Relaxed structures: BaY3Ru

The outermost plane of Ba on both faces of a (001) film of BaY3Ru was replaced by Ca, Sr or La. The film has 20 atoms in its cell. They relaxed, at the in-plane lattice that an earlier step gave it.

A (001) film of BaY3Ru, about 13 Å thick (on the ordered crystal's own axes), relaxed in PBEsol:
20
Lattice="6.0829 0 0 0 7.8203 0 0 0 24.176" pbc="T T F"
Ba 4.562 0 6.242
Y 4.562 3.91 6.739
Y 1.521 2.009 7.737
Y 1.521 5.811 7.737
Ru 0.015 3.91 8.879
Ru 3.026 3.91 8.879
Y 4.562 1.924 9.862
Y 4.562 5.897 9.862
Ba 1.521 0 10.89
Y 1.521 3.91 11.168
Y 4.562 3.91 13.007
Ba 4.562 0 13.286
Y 1.521 1.924 14.314
Y 1.521 5.897 14.314
Ru 3.056 3.91 15.297
Ru 6.068 3.91 15.297
Y 4.562 2.009 16.439
Y 4.562 5.811 16.439
Y 1.521 3.91 17.437
Ba 1.521 0 17.934

A (001) film of BaY3Ru, about 13 Å thick (on the ordered crystal's own axes), relaxed in r2SCAN:
20
Lattice="6.0829 0 0 0 7.8203 0 0 0 24.176" pbc="T T F"
Ba 4.562 0 5.978
Y 4.562 3.91 6.594
Y 1.521 1.999 7.597
Y 1.521 5.821 7.597
Ru 0.021 3.91 8.761
Ru 3.021 3.91 8.761
Y 4.562 1.939 9.782
Y 4.562 5.881 9.782
Ba 1.521 0 10.843
Y 1.521 3.91 11.104
Y 4.562 3.91 13.072
Ba 4.562 0 13.333
Y 1.521 1.939 14.394
Y 1.521 5.881 14.394
Ru 3.062 3.91 15.415
Ru 6.062 3.91 15.415
Y 4.562 1.999 16.579
Y 4.562 5.821 16.579
Y 1.521 3.91 17.582
Ba 1.521 0 18.198

A (001) film of BaY3Ru, about 13 Å thick (on the ordered crystal's own axes), with Ca for the outermost Ba, spin-polarized, relaxed in PBEsol:
20
Lattice="6.0829 0 0 0 7.8203 0 0 0 24.692" pbc="T T F"
Ca 4.562 0 7.002
Y 4.562 3.91 6.987
Y 1.521 1.981 8.002
Y 1.521 5.839 8.002
Ru 0.019 3.91 9.113
Ru 3.022 3.91 9.113
Y 4.562 1.931 10.128
Y 4.562 5.89 10.128
Ba 1.521 0 11.17
Y 1.521 3.91 11.409
Y 4.562 3.91 13.283
Ba 4.562 0 13.522
Y 1.521 1.931 14.564
Y 1.521 5.89 14.564
Ru 3.06 3.91 15.579
Ru 6.064 3.91 15.579
Y 4.562 1.981 16.69
Y 4.562 5.839 16.69
Ca 1.521 0 17.69
Y 1.521 3.91 17.705

A (001) film of BaY3Ru, about 13 Å thick (on the ordered crystal's own axes), with Ca for the outermost Ba, spin-polarized, relaxed in r2SCAN:
20
Lattice="6.0829 0 0 0 7.8203 0 0 0 24.692" pbc="T T F"
Ca 4.562 0 6.793
Y 4.562 3.91 6.859
Y 1.521 1.95 7.873
Y 1.521 5.87 7.873
Ru 0.028 3.91 8.995
Ru 3.014 3.91 8.995
Y 4.562 1.945 10.04
Y 4.562 5.876 10.04
Ba 1.521 0 11.152
Y 1.521 3.91 11.342
Y 4.562 3.91 13.35
Ba 4.562 0 13.54
Y 1.521 1.945 14.652
Y 1.521 5.876 14.652
Ru 3.069 3.91 15.697
Ru 6.055 3.91 15.697
Y 4.562 1.95 16.819
Y 4.562 5.87 16.819
Y 1.521 3.91 17.833
Ca 1.521 0 17.899

A (001) film of BaY3Ru, about 13 Å thick (on the ordered crystal's own axes), with Sr for the outermost Ba, spin-polarized, relaxed in PBEsol:
20
Lattice="6.0829 0 0 0 7.8203 0 0 0 24.692" pbc="T T F"
Sr 4.562 0 6.719
Y 4.562 3.91 6.995
Y 1.521 1.999 8.007
Y 1.521 5.822 8.007
Ru 0.015 3.91 9.129
Ru 3.026 3.91 9.129
Y 4.562 1.922 10.124
Y 4.562 5.899 10.124
Ba 1.521 0 11.167
Y 1.521 3.91 11.423
Y 4.562 3.91 13.269
Ba 4.562 0 13.525
Y 1.521 1.922 14.568
Y 1.521 5.899 14.568
Ru 3.057 3.91 15.563
Ru 6.068 3.91 15.563
Y 4.562 1.999 16.685
Y 4.562 5.822 16.685
Y 1.521 3.91 17.697
Sr 1.521 0 17.973

A (001) film of BaY3Ru, about 13 Å thick (on the ordered crystal's own axes), with La for the outermost Ba, spin-polarized, relaxed in PBEsol:
20
Lattice="6.0829 0 0 0 7.8203 0 0 0 24.692" pbc="T T F"
Y 4.562 3.91 6.929
La 4.562 0 7.115
Y 1.521 1.958 7.937
Y 1.521 5.862 7.937
Ru 0.028 3.91 9.071
Ru 3.014 3.91 9.071
Y 4.562 1.976 10.143
Y 4.562 5.844 10.143
Ba 1.521 0 11.13
Y 1.521 3.91 11.366
Y 4.562 3.91 13.326
Ba 4.562 0 13.562
Y 1.521 1.976 14.549
Y 1.521 5.844 14.549
Ru 3.069 3.91 15.621
Ru 6.055 3.91 15.621
Y 4.562 1.958 16.755
Y 4.562 5.862 16.755
La 1.521 0 17.577
Y 1.521 3.91 17.763

A (001) film of BaY3Ru, about 13 Å thick (on the ordered crystal's own axes), with La for the outermost Ba, spin-polarized, relaxed in r2SCAN:
20
Lattice="6.0829 0 0 0 7.8203 0 0 0 24.692" pbc="T T F"
Y 4.562 3.91 6.79
La 4.562 0 6.978
Y 1.521 1.961 7.79
Y 1.521 5.859 7.79
Ru 0.03 3.91 8.961
Ru 3.012 3.91 8.961
Y 4.562 1.997 10.087
Y 4.562 5.823 10.087
Ba 1.521 0 11.057
Y 1.521 3.91 11.304
Y 4.562 3.91 13.388
Ba 4.562 0 13.635
Y 1.521 1.997 14.605
Y 1.521 5.823 14.605
Ru 3.071 3.91 15.731
Ru 6.053 3.91 15.731
Y 4.562 1.961 16.902
Y 4.562 5.859 16.902
La 1.521 0 17.714
Y 1.521 3.91 17.902
